Crystal record: GdPtHgMg (F-43m)

This crystal was derived from GdPtHgCd (F-43m; itself made from GdAu2Cd by substitution) by replacing Cd by Mg.

Method
We optimised the atoms and lattice with plane-wave PBE in VASP, keeping the symmetry. For comparison we relaxed it with PBEsol+U (our DFT code; an effective U of 6 eV on Gd f (orthogonalised atomic orbitals)) and the machine-learned potential PET-OMat-S.

Computing times, on virtual CPUs of a shared Intel Xeon (Granite Rapids) server
Method | k-points | One run
PBE (VASP) | 9×9×9 | not given
PBEsol+U (our DFT code) | 9×9×9 | 75 s on 1 CPU
r2SCAN (our DFT code) | 9×9×9 | 2.7 min on 1 CPU
PET-OMat-S | n/a | under 1 s on 1 CPU
One run is the wall time to compute the 4-atom cell from scratch, at fixed geometry with those k-points, plus any analysis of its bands, orbitals and charges, which differs between methods.

The density of states is a broadened average over interpolated bands, and can be 20% or more from the value at the Fermi level itself. PBE: Without U the 4f levels lie too near the Fermi level. PBEsol+U: An open 4f shell can settle in one of several states, which need not be the lowest. The Fermi velocity is from interpolated bands, which at times puts it 10 to 20% too low. Bulk GdPtHgMg was computed with parallel spins. At its relaxed geometry under PBE, one antiparallel start ends within 15 meV per magnetic atom, so the true order is left open.

Properties
Property | PBE | PBEsol+U | PET-OMat-S
Formation energy (eV/atom) | −0.681 | n/a | −0.675
Spin moment per atom (μB) | 1.79 | 1.82 | n/a
Volume per atom (Å³) | 21.41 | 20.48 | 21.47
Bulk modulus (GPa) | n/a | n/a | 76
Density of states at E_F (states/eV per atom) | 0.61 | 0.57 | n/a
Mean Fermi velocity (10⁵ m/s) | 6.6 | 6.9 | n/a

It has no band gap in PBE.

Stability
At 0 K, PET-OMat-S finds a vibration that is very soft or unstable.

Structure
The crystal is cubic (F-43m). Its primitive cell in POSCAR format:
GdPtHgMg
1.0
0 0 -4.9477
0 4.2848 -2.4739
4.0398 1.4283 -2.4739
Mg Gd Pt Hg
1 1 1 1
Direct
0.5 0.5 0.5
0 0 0
0.75 0.75 0.75
0.25 0.25 0.25